Computed properties of LaScP2 (P4/mmm)

LaScP2 was built from LaYP2 (P4/mmm) by replacing Y by Sc.

PBEsol: plane-wave DFT (our DFT code), gave the structure
HSE06: hybrid DFT (our DFT code), relaxed for itself

Computing times, on virtual CPUs of a shared AMD EPYC server
Method | k-points | One run
PBEsol (our DFT code) | 10×10×7 | 24 s on 1 CPU
r2SCAN (our DFT code) | 10×10×7 | 36 s on 1 CPU
mBEEF (VASP) | 10×10×7 | not given
HSE06 (our DFT code) | 8×8×6 | 46 s on 2 CPUs
HSE12s (our DFT code) | 8×8×6 | 37 s on 2 CPUs
One run is the wall time to compute the 4-atom cell from scratch, at fixed geometry with those k-points, plus any analysis of its bands, orbitals and charges, which differs between methods.

The formation energy's elemental references include orthorhombic P. The plasma energy is the unscreened one, from the bands' slopes on the Fermi surface, which was sampled on a fine grid of its own, and not on the k-mesh. It is not the plasmon's energy, which is shifted by transitions between bands. Among metals that have been measured, Drude fits to optical data mostly come within 10% of such values for simple and noble metals. They are up to about 40% lower for transition metals and their compounds, and lower still for strongly correlated ones. The mean over directions is a root mean square. The product ρλ of resistivity and mean free path follows from the Fermi surface alone, which was sampled on a fine grid of its own, and not on the k-mesh. It assumes one mean free path λ for all electrons, and gives neither ρ nor λ by itself. The smaller it is, the less resistivity a thin film's or wire's surfaces add. As a guide to real films it is rough: among metals that have been measured, fits to resistivity against thickness match it for some, and are larger for most, at times tenfold. The mean over directions is a harmonic one, and can be far from the value in any one direction: here the values in the basal plane and along c differ by a factor of up to 1.6. HSE06 tends to make a metal's bands too wide and its moments too large, so a GGA is often nearer to measurement.

Method | Formation energy (eV/atom) | Volume per atom (Å³) | Drude plasma energy (mean over directions), in eV | Resistivity times mean free path, ρλ (mean over directions), in 10⁻¹⁶ Ω m²
PBEsol | −1.374 | 22.76 | 1.71 | 78.1
HSE06 | −1.550 | 23.58 | n/a | n/a

It has no band gap in PBEsol. It has none in HSE06 or HSE12s either.

At 0 K, PBEsol finds no imaginary vibration in a supercell of 72 atoms, though r2SCAN in our DFT code finds an imaginary vibration in a supercell of 72 atoms, which may only come from too few k-points.

The crystal is tetragonal (P4/mmm). Its primitive cell in JSON:
{"lattice_angstrom": [[4.0191, 0.0, 0.0], [0.0, 4.0191, 0.0], [0.0, 0.0, 5.6362]], "species": ["P", "P", "Sc", "La"], "fractional": [[0.0, 0.0, 0.5], [0.5, 0.5, 0.0], [0.5, 0.5, 0.5], [0.0, 0.0, 0.0]]}